B3Al2As4Sb (R3m)

This crystal was built from Ga3Al2P4Sb (R3m; itself made from GaP by substitution) by replacing P by As, then replacing Ga by B.

How was it computed?
Our DFT code relaxed the cell in r2SCAN, with our DFT code's soft PAW datasets, plane waves to 500 eV, Gaussian smearing of 0.1 eV. A copy was also relaxed with the hybrid HSE06 (our DFT code) and PBEsol (our DFT code).

Computing times, on virtual CPUs of a shared AMD EPYC server
Method | k-points | One run
r2SCAN (our DFT code) | 8×8×8 | 1.9 min on 1 CPU
PBEsol (our DFT code) | 8×8×8 | 67 s on 1 CPU
TM (VASP) | 8×8×8 | not given
r2SCAN+SOC (our DFT code) | 8×8×8 | 2.1 min on 2 CPUs
HSE06 (our DFT code) | 8×8×8 | 66 s on 12 CPUs
HSE03 (our DFT code) | 8×8×8 | 51 s on 12 CPUs
One run is the wall time to compute the 10-atom cell from scratch, at fixed geometry with those k-points, plus any analysis of its bands, orbitals and charges, which differs between methods.

Spin-orbit coupling is left out of the properties listed below, though the crystal holds Sb.

Where are the atoms?
data_B3Al2As4Sb
_symmetry_space_group_name_H-M 'R3m'
_symmetry_Int_Tables_number 160
_cell_length_a 3.701
_cell_length_b 3.701
_cell_length_c 46.064
_cell_angle_alpha 90
_cell_angle_beta 90
_cell_angle_gamma 120
loop_
_atom_site_label
_atom_site_fract_x
_atom_site_fract_y
_atom_site_fract_z
Al1 0 0 0.9954
Al2 0 0 0.403
As1 0 0 0.9419
As2 0 0 0.5495
As3 0 0 0.7577
As4 0 0 0.3502
B1 0 0 0.5944
B2 0 0 0.2022
B3 0 0 0.8029
Sb1 0 0 0.1527

What does the calculation predict?
Property | r2SCAN | HSE06 | PBEsol
Band gap (eV) | 0.47 | 0.95 | 0.20
Formation energy (eV/atom) | −0.047 | −0.044 | 0.064
Volume per atom (Å³) | 18.21 | 18.07 | 18.00
Bulk modulus (GPa) | n/a | 98 | n/a

In r2SCAN the gap is nearly direct; the valence edge is mainly As p and Sb p; the conduction edge is mainly B s and As s.

What is known of its stability?
At 0 K, r2SCAN finds no imaginary vibration at the zone centre.